Relaxed structures: Ca2Pd6Ga

Films of Ca2Pd6Ga with (001) faces were cut to different thicknesses. Each has the bulk's composition, and bare surfaces. Indices refer to the conventional cell of the ordered crystal (C2/m). The in-plane lattice was held at the bulk's, and all atoms relaxed.

Ca2Pd6Ga (C2/m), relaxed in r2SCAN:
{"group": "C2/m", "cell": {"a": 9.735, "b": 5.67, "c": 6.084, "beta": 104.7}, "sites": [["Ca", "4i", 0.142, 0.5, 0.8388], ["Ga", "2a", 0, 0, 0], ["Pd", "4i", 0.1191, 0, 0.6892], ["Pd", "8j", 0.135, 0.2575, 0.3139]]}

Ca2Pd6Ga (C2/m), relaxed in r2SCAN+D3(BJ)-ATM:
{"group": "C2/m", "cell": {"a": 9.698, "b": 5.654, "c": 6.056, "beta": 104.69}, "sites": [["Ca", "4i", 0.1424, 0.5, 0.8391], ["Ga", "2a", 0, 0, 0], ["Pd", "4i", 0.1197, 0, 0.6897], ["Pd", "8j", 0.1346, 0.258, 0.3141]]}

The (001) surface of Ca2Pd6Ga (C2/m), 5.9 Å film, relaxed in r2SCAN:
9
Lattice="5.6302 -0.0069 0 -2.7664 4.9037 0 0 0 16.7174" pbc="T T F"
Pd -1.315 2.44 6.521
Pd 0.092 4.847 6.521
Pd -2.676 4.851 6.521
Ca 1.497 2.41 7.542
Ga 4.294 0.775 8.359
Ca -1.306 4.049 9.175
Pd 0.099 1.613 10.197
Pd 2.868 1.609 10.196
Pd 1.507 4.019 10.197

The (001) surface of Ca2Pd6Ga (C2/m), 5.9 Å film, relaxed in PBEsol:
9
Lattice="5.5803 0.0001 0 -2.7359 4.8636 0 0 0 16.7174" pbc="T T F"
Pd -1.299 2.423 6.524
Pd -2.644 4.81 6.524
Pd 0.096 4.808 6.524
Ca 1.488 2.394 7.555
Ga 4.257 0.774 8.359
Ca -1.29 4.018 9.163
Pd 0.102 1.604 10.194
Pd 2.841 1.602 10.194
Pd 1.496 3.989 10.194

The (001) surface of Ca2Pd6Ga (C2/m), 5.9 Å film, relaxed in r2SCAN+D3(BJ)-ATM:
9
Lattice="5.6118 -0.0083 0 -2.7587 4.887 0 0 0 16.7174" pbc="T T F"
Pd -1.312 2.432 6.521
Pd -2.669 4.835 6.521
Pd 0.09 4.829 6.521
Ca 1.491 2.401 7.545
Ga 4.28 0.771 8.359
Ca -1.302 4.035 9.172
Pd 0.099 1.607 10.197
Pd 2.858 1.602 10.196
Pd 1.501 4.004 10.197

The (001) surface of Ca2Pd6Ga (C2/m), 11.7 Å film, relaxed in r2SCAN:
18
Lattice="5.6302 -0.0069 0 -2.7664 4.9037 0 0 0 22.5873" pbc="T T F"
Pd -1.312 2.44 6.487
Pd -2.671 4.848 6.503
Pd 0.094 4.844 6.487
Ca 1.5 2.409 7.432
Ga 4.286 0.779 8.315
Ca -1.313 4.054 9.18
Pd 0.11 1.622 10.193
Pd 2.887 1.598 10.188
Pd 1.504 4.006 10.193
Pd 1.512 0.716 12.394
Pd 4.365 0.733 12.399
Pd 2.981 3.228 12.394
Ca 0.169 3.187 13.407
Ga 2.966 1.551 14.272
Ca -2.644 4.832 15.155
Pd -1.239 2.397 16.1
Pd 1.527 2.393 16.085
Pd 0.167 4.801 16.1

The (001) surface of Ca2Pd6Ga (C2/m), 11.7 Å film, relaxed in PBEsol:
18
Lattice="5.5803 0.0001 0 -2.7359 4.8636 0 0 0 22.5873" pbc="T T F"
Pd -1.297 2.422 6.514
Pd -2.64 4.808 6.526
Pd 0.097 4.807 6.514
Ca 1.488 2.393 7.462
Ga 4.251 0.778 8.336
Ca -1.303 4.026 9.193
Pd 0.105 1.619 10.214
Pd 2.857 1.593 10.2
Pd 1.485 3.978 10.214
Pd 1.505 0.703 12.374
Pd 4.333 0.729 12.387
Pd 2.969 3.207 12.374
Ca 0.178 3.16 13.394
Ga 2.94 1.544 14.251
Ca -2.614 4.792 15.126
Pd -1.223 2.379 16.074
Pd 1.514 2.378 16.061
Pd 0.171 4.763 16.074

The (001) surface of Ca2Pd6Ga (C2/m), 11.7 Å film, relaxed in r2SCAN+D3(BJ)-ATM:
18
Lattice="5.6118 -0.0083 0 -2.7587 4.887 0 0 0 22.5873" pbc="T T F"
Pd -1.31 2.433 6.5
Pd -2.665 4.832 6.515
Pd 0.091 4.827 6.5
Ca 1.492 2.401 7.452
Ga 4.272 0.775 8.325
Ca -1.313 4.041 9.192
Pd 0.107 1.62 10.199
Pd 2.874 1.593 10.19
Pd 1.494 3.992 10.199
Pd 1.509 0.709 12.388
Pd 4.354 0.728 12.398
Pd 2.975 3.216 12.388
Ca 0.17 3.174 13.395
Ga 2.956 1.545 14.262
Ca -2.635 4.815 15.135
Pd -1.234 2.388 16.088
Pd 1.522 2.384 16.073
Pd 0.167 4.783 16.088

The (001) surface of Ca2Pd6Ga (C2/m), 17.6 Å film, relaxed in r2SCAN:
27
Lattice="5.6302 -0.0069 0 -2.7664 4.9037 0 0 0 28.4571" pbc="T T F"
Pd -1.305 2.436 6.481
Pd -2.663 4.843 6.485
Pd 0.101 4.84 6.481
Ca 1.507 2.404 7.423
Ga 4.306 0.768 8.302
Ca -1.302 4.047 9.172
Pd 0.122 1.615 10.182
Pd 2.9 1.59 10.167
Pd 1.516 3.998 10.182
Pd 1.512 0.71 12.375
Pd 4.374 0.728 12.391
Pd 2.986 3.231 12.375
Ca 0.173 3.185 13.285
Ga 2.958 1.556 14.229
Ca -2.653 4.838 15.173
Pd -1.226 2.409 16.083
Pd 1.542 2.384 16.067
Pd 0.163 4.785 16.083
Pd 0.163 1.504 18.275
Pd 3.016 1.522 18.29
Pd 1.633 4.017 18.275
Ca -1.179 3.975 19.285
Ga 1.61 2.344 20.156
Ca 4.409 0.707 21.035
Pd 1.59 0.682 21.976
Pd 0.182 3.179 21.972
Pd 3.049 3.176 21.976

The (001) surface of Ca2Pd6Ga (C2/m), 17.6 Å film, relaxed in PBEsol:
27
Lattice="5.5803 0.0001 0 -2.7359 4.8636 0 0 0 28.4571" pbc="T T F"
Pd -1.293 2.42 6.53
Pd -2.635 4.804 6.531
Pd 0.101 4.804 6.53
Ca 1.493 2.391 7.473
Ga 4.267 0.768 8.344
Ca -1.296 4.022 9.206
Pd 0.114 1.615 10.224
Pd 2.866 1.587 10.199
Pd 1.493 3.973 10.224
Pd 1.504 0.699 12.375
Pd 4.341 0.725 12.399
Pd 2.973 3.21 12.375
Ca 0.18 3.158 13.289
Ga 2.934 1.548 14.229
Ca -2.629 4.801 15.168
Pd -1.217 2.397 16.082
Pd 1.526 2.371 16.059
Pd 0.159 4.749 16.082
Pd 0.173 1.481 18.234
Pd 1.638 3.987 18.234
Pd 3.001 1.509 18.258
Ca -1.153 3.938 19.251
Ga 1.6 2.328 20.113
Ca 4.375 0.705 20.984
Pd 1.58 0.676 21.927
Pd 0.186 3.155 21.926
Pd 3.03 3.156 21.927

The (001) surface of Ca2Pd6Ga (C2/m), 17.6 Å film, relaxed in r2SCAN+D3(BJ)-ATM:
27
Lattice="5.6118 -0.0083 0 -2.7587 4.887 0 0 0 28.4571" pbc="T T F"
Pd -1.301 2.428 6.507
Pd -2.655 4.826 6.51
Pd 0.099 4.822 6.507
Ca 1.501 2.396 7.455
Ga 4.292 0.763 8.324
Ca -1.3 4.034 9.196
Pd 0.12 1.613 10.201
Pd 2.888 1.585 10.181
Pd 1.506 3.984 10.201
Pd 1.509 0.703 12.381
Pd 4.364 0.722 12.402
Pd 2.981 3.218 12.381
Ca 0.173 3.172 13.289
Ga 2.948 1.55 14.229
Ca -2.648 4.822 15.168
Pd -1.226 2.405 16.076
Pd 1.532 2.378 16.055
Pd 0.156 4.768 16.076
Pd 0.164 1.495 18.256
Pd 3.008 1.514 18.276
Pd 1.631 4.003 18.256
Ca -1.174 3.96 19.261
Ga 1.603 2.336 20.133
Ca 4.394 0.704 21.002
Pd 0.18 3.168 21.947
Pd 1.585 0.679 21.951
Pd 3.038 3.164 21.951
